Relaxed structures: Cu2CdSnSe4

The amount of Si in Cu2CdSnSe4 was varied, by putting it in place of one Sn atom in cells of 64 and 40 atoms. In each cell the atoms and the lattice relaxed.

Cu2CdSnSe4 (I-42m), relaxed in r2SCAN+D3(BJ) (our DFT code):
{"group": "I-42m", "cell": {"a": 5.819, "c": 11.4}, "sites": [["Cd", "2a", 0, 0, 0], ["Cu", "4d", 0, 0.5, 0.25], ["Se", "8i", 0.2444, 0.2444, 0.3593], ["Sn", "2b", 0, 0, 0.5]]}

Cu2CdSnSe4 (I-42m), relaxed in PBEsol0 (our DFT code):
{"group": "I-42m", "cell": {"a": 5.804, "c": 11.33}, "sites": [["Cd", "2a", 0, 0, 0], ["Cu", "4d", 0, 0.5, 0.25], ["Se", "8i", 0.2431, 0.2431, 0.3614], ["Sn", "2b", 0, 0, 0.5]]}

Cu2CdSnSe4 (I-42m), relaxed in rev-vdW-DF2 (CP2K):
{"group": "I-42m", "cell": {"a": 5.924, "c": 11.626}, "sites": [["Cd", "2a", 0, 0, 0], ["Cu", "4d", 0, 0.5, 0.25], ["Se", "8i", 0.2467, 0.2467, 0.3579], ["Sn", "2b", 0, 0, 0.5]]}

Si substituting for Sn in Cu2CdSnSe4 (I-42m), 12.5% Si, relaxed in r2SCAN (our DFT code):
{"group": "I-42m", "cell": {"a": 11.671, "c": 22.811}, "sites": [["Cd", "4d", 0, 0.5, 0.25], ["Cd", "4e", 0, 0, 0.2512], ["Cd", "8i", 0.247, 0.247, 0], ["Cu", "16j", 0.0009, 0.2452, 0.8776], ["Cu", "16j", 0.0018, 0.2512, 0.6254], ["Se", "8i", 0.1106, 0.1106, 0.0632], ["Se", "8i", 0.1236, 0.1236, 0.5699], ["Se", "8i", 0.1273, 0.1273, 0.8196], ["Se", "8i", 0.1284, 0.1284, 0.3211], ["Se", "16j", 0.122, 0.378, 0.4298], ["Se", "16j", 0.1254, 0.3687, 0.1788], ["Si", "2a", 0, 0, 0], ["Sn", "2b", 0, 0, 0.5], ["Sn", "4c", 0, 0.5, 0], ["Sn", "8i", 0.2496, 0.2496, 0.2498]]}

Si substituting for Sn in Cu2CdSnSe4 (I-42m), 12.5% Si, relaxed in PBEsol (our DFT code):
{"group": "I-42m", "cell": {"a": 11.578, "c": 22.67}, "sites": [["Cd", "4d", 0, 0.5, 0.25], ["Cd", "4e", 0, 0, 0.2512], ["Cd", "8i", 0.2473, 0.2473, 0], ["Cu", "16j", 0.0006, 0.2452, 0.8777], ["Cu", "16j", 0.0017, 0.2513, 0.6254], ["Se", "8i", 0.1117, 0.1117, 0.0641], ["Se", "8i", 0.1246, 0.1246, 0.5709], ["Se", "8i", 0.1263, 0.1263, 0.8206], ["Se", "8i", 0.1274, 0.1274, 0.3219], ["Se", "16j", 0.123, 0.3769, 0.4289], ["Se", "16j", 0.1243, 0.3697, 0.1779], ["Si", "2a", 0, 0, 0], ["Sn", "2b", 0, 0, 0.5], ["Sn", "4c", 0, 0.5, 0], ["Sn", "8i", 0.2497, 0.2497, 0.2497]]}

Si substituting for Sn in Cu2CdSnSe4 (I-42m), 12.5% Si, relaxed in r2SCAN+D3(BJ) (our DFT code):
{"group": "I-42m", "cell": {"a": 11.606, "c": 22.665}, "sites": [["Cd", "4d", 0, 0.5, 0.25], ["Cd", "4e", 0, 0, 0.2512], ["Cd", "8i", 0.2472, 0.2472, 0.0001], ["Cu", "16j", 0.0006, 0.245, 0.8778], ["Cu", "16j", 0.0018, 0.2513, 0.6254], ["Se", "8i", 0.1108, 0.1108, 0.0633], ["Se", "8i", 0.1237, 0.1237, 0.5701], ["Se", "8i", 0.1272, 0.1272, 0.8198], ["Se", "8i", 0.1283, 0.1283, 0.3212], ["Se", "16j", 0.1221, 0.3778, 0.4297], ["Se", "16j", 0.1252, 0.3687, 0.1786], ["Si", "2a", 0, 0, 0], ["Sn", "2b", 0, 0, 0.5], ["Sn", "4c", 0, 0.5, 0], ["Sn", "8i", 0.2497, 0.2497, 0.2498]]}

Si substituting for Sn in Cu2CdSnSe4 (I-42m), 12.5% Si, relaxed in PBEsol0 (our DFT code):
{"group": "I-42m", "cell": {"a": 11.578, "c": 22.541}, "sites": [["Cd", "4d", 0, 0.5, 0.25], ["Cd", "4e", 0, 0, 0.2511], ["Cd", "8i", 0.2468, 0.2468, 0.9998], ["Cu", "16j", 0.0002, 0.2453, 0.8774], ["Cu", "16j", 0.0015, 0.251, 0.6252], ["Se", "8i", 0.1107, 0.1107, 0.0629], ["Se", "8i", 0.1232, 0.1232, 0.5689], ["Se", "8i", 0.1279, 0.1279, 0.8188], ["Se", "8i", 0.1286, 0.1286, 0.3203], ["Se", "16j", 0.1214, 0.3784, 0.9305], ["Se", "16j", 0.1262, 0.3687, 0.1797], ["Si", "2a", 0, 0, 0], ["Sn", "2b", 0, 0, 0.5], ["Sn", "4c", 0, 0.5, 0], ["Sn", "8i", 0.2495, 0.2495, 0.2498]]}

Si substituting for Sn in Cu2CdSnSe4 (I-42m), 12.5% Si, relaxed in rev-vdW-DF2 (CP2K):
{"group": "I-42m", "cell": {"a": 11.814, "c": 23.13}, "sites": [["Cd", "4d", 0, 0.5, 0.25], ["Cd", "4e", 0, 0, 0.2516], ["Cd", "8i", 0.2466, 0.2466, 0.9996], ["Cu", "16j", 0.0004, 0.2464, 0.1226], ["Cu", "16j", 0.0031, 0.2522, 0.6249], ["Se", "8i", 0.1112, 0.1112, 0.0636], ["Se", "8i", 0.1254, 0.1254, 0.5705], ["Se", "8i", 0.1257, 0.1257, 0.8208], ["Se", "8i", 0.127, 0.127, 0.3227], ["Se", "16j", 0.123, 0.3768, 0.9289], ["Se", "16j", 0.1244, 0.3698, 0.1783], ["Si", "2a", 0, 0, 0], ["Sn", "2b", 0, 0, 0.5], ["Sn", "4c", 0, 0.5, 0], ["Sn", "8i", 0.2496, 0.2496, 0.2505]]}

Si substituting for Sn in Cu2CdSnSe4 (I-42m), 20% Si, relaxed in r2SCAN (our DFT code):
{"group": "I-4", "cell": {"a": 13.024, "c": 11.369}, "sites": [["Cd", "2a", 0, 0, 0], ["Cd", "8g", 0.1024, 0.703, 0.4992], ["Cu", "2c", 0, 0.5, 0.25], ["Cu", "2d", 0, 0.5, 0.75], ["Cu", "8g", 0.0976, 0.1963, 0.2579], ["Cu", "8g", 0.1003, 0.1972, 0.7431], ["Se", "8g", 0.0434, 0.8661, 0.6254], ["Se", "8g", 0.0497, 0.3469, 0.8563], ["Se", "8g", 0.0508, 0.847, 0.1419], ["Se", "8g", 0.0532, 0.3516, 0.3616], ["Se", "8g", 0.2424, 0.752, 0.8567], ["Si", "2b", 0, 0, 0.5], ["Sn", "8g", 0.0971, 0.7004, 0.9988]]}

Si substituting for Sn in Cu2CdSnSe4 (I-42m), 20% Si, relaxed in PBEsol (our DFT code):
{"group": "I-4", "cell": {"a": 12.922, "c": 11.293}, "sites": [["Cd", "2a", 0, 0, 0], ["Cd", "8g", 0.1026, 0.7025, 0.4991], ["Cu", "2c", 0, 0.5, 0.25], ["Cu", "2d", 0, 0.5, 0.75], ["Cu", "8g", 0.0979, 0.1962, 0.258], ["Cu", "8g", 0.1001, 0.1972, 0.743], ["Se", "8g", 0.0438, 0.8647, 0.627], ["Se", "8g", 0.0504, 0.8482, 0.1438], ["Se", "8g", 0.0509, 0.3472, 0.8542], ["Se", "8g", 0.052, 0.3511, 0.3598], ["Se", "8g", 0.2435, 0.7524, 0.8548], ["Si", "2b", 0, 0, 0.5], ["Sn", "8g", 0.097, 0.7004, 0.9988]]}

Si substituting for Sn in Cu2CdSnSe4 (I-42m), 20% Si, relaxed in r2SCAN+D3(BJ) (our DFT code):
{"group": "I-4", "cell": {"a": 12.951, "c": 11.295}, "sites": [["Cd", "2a", 0, 0, 0], ["Cd", "8g", 0.1026, 0.7028, 0.4993], ["Cu", "2c", 0, 0.5, 0.25], ["Cu", "2d", 0, 0.5, 0.75], ["Cu", "8g", 0.0978, 0.1961, 0.2583], ["Cu", "8g", 0.1001, 0.1971, 0.7427], ["Se", "8g", 0.0434, 0.8658, 0.6255], ["Se", "8g", 0.0498, 0.3468, 0.8559], ["Se", "8g", 0.0508, 0.8471, 0.1423], ["Se", "8g", 0.053, 0.3515, 0.3615], ["Se", "8g", 0.2424, 0.7522, 0.8564], ["Si", "2b", 0, 0, 0.5], ["Sn", "8g", 0.097, 0.7005, 0.9988]]}

Si substituting for Sn in Cu2CdSnSe4 (I-42m), 20% Si, relaxed in PBEsol0 (our DFT code):
{"group": "I-4", "cell": {"a": 12.911, "c": 11.255}, "sites": [["Cd", "2a", 0, 0, 0], ["Cd", "8g", 0.1019, 0.7034, 0.4991], ["Cu", "2c", 0, 0.5, 0.25], ["Cu", "2d", 0, 0.5, 0.75], ["Cu", "8g", 0.0984, 0.1963, 0.2573], ["Cu", "8g", 0.0994, 0.1973, 0.7438], ["Se", "8g", 0.0436, 0.8662, 0.6247], ["Se", "8g", 0.0494, 0.3471, 0.8589], ["Se", "8g", 0.0509, 0.8463, 0.1398], ["Se", "8g", 0.0538, 0.3517, 0.3633], ["Se", "8g", 0.2423, 0.7511, 0.8587], ["Si", "2b", 0, 0, 0.5], ["Sn", "8g", 0.0972, 0.7003, 0.9988]]}

Si substituting for Sn in Cu2CdSnSe4 (I-42m), 20% Si, relaxed in rev-vdW-DF2 (CP2K):
{"group": "I-4", "cell": {"a": 13.185, "c": 11.515}, "sites": [["Cd", "2a", 0, 0, 0], ["Cd", "8g", 0.1027, 0.7028, 0.499], ["Cu", "2c", 0, 0.5, 0.25], ["Cu", "2d", 0, 0.5, 0.75], ["Cu", "8g", 0.0985, 0.1961, 0.258], ["Cu", "8g", 0.1004, 0.1965, 0.7435], ["Se", "8g", 0.0435, 0.8652, 0.626], ["Se", "8g", 0.0498, 0.8483, 0.1435], ["Se", "8g", 0.0516, 0.3472, 0.8542], ["Se", "8g", 0.0516, 0.3508, 0.3598], ["Se", "8g", 0.2437, 0.7522, 0.8549], ["Si", "2b", 0, 0, 0.5], ["Sn", "8g", 0.0967, 0.7001, 0.9987]]}
